Orthorhombic Ti2TaVGe2 from first principles

Ti2TaVGe2 was modelled from Hf2TaVGe2 (Immm) by replacing Hf by Ti.

Method
Structure relaxed by r2SCAN in our DFT code. Relaxed separately: the hybrid HSE06 (our DFT code), PBEsol (our DFT code) and the machine-learned potential MACE-MPA-0.

Computing times, on virtual CPUs of a shared AMD EPYC server
Method | k-points | One run
r2SCAN (our DFT code) | 10×10×10 | 85 s on 1 CPU
r2SCAN (GPAW) | 10×10×10 | not given
PBEsol (our DFT code) | 10×10×10 | 48 s on 1 CPU
HSE06 (our DFT code) | 8×8×8 | 39 s on 6 CPUs
MACE-MPA-0 | n/a | under 1 s on 1 CPU
One run is the wall time to compute the 6-atom cell from scratch, at fixed geometry with those k-points, plus any analysis of its bands, orbitals and charges, which differs between methods.

HSE06 tends to make a metal's bands too wide and its moments too large, so a GGA is often nearer to measurement. The density of states is a broadened average over interpolated bands, and can be 20% or more from the value at the Fermi level itself.

Structure
data_Ti2TaVGe2
_symmetry_space_group_name_H-M 'Immm'
_symmetry_Int_Tables_number 71
_cell_length_a 3.492
_cell_length_b 3.872
_cell_length_c 14.094
_cell_angle_alpha 90
_cell_angle_beta 90
_cell_angle_gamma 90
loop_
_atom_site_label
_atom_site_fract_x
_atom_site_fract_y
_atom_site_fract_z
V1 0 0.5 0
Ge1 0 0 0.3612
Ti1 0 0 0.1749
Ta1 0.5 0 0

Stability
At 0 K, PBEsol finds no imaginary vibration at the zone centre.

Properties
Property | r2SCAN | HSE06 | PBEsol | MACE-MPA-0
Formation energy (eV/atom) | −0.599 | −0.637 | −0.601 | −0.522
Volume per atom (Å³) | 15.88 | 15.76 | 15.53 | 16.07
Bulk modulus (GPa) | n/a | n/a | n/a | 149
Density of states at E_F (states/eV per atom) | 0.50 | 0.37 | 0.56 | n/a
Highest phonon at Γ (cm⁻¹) | n/a | n/a | 342 | 279

It has no band gap in r2SCAN, and the states at the Fermi level are mainly Ti d and V d. It has none in HSE06 either.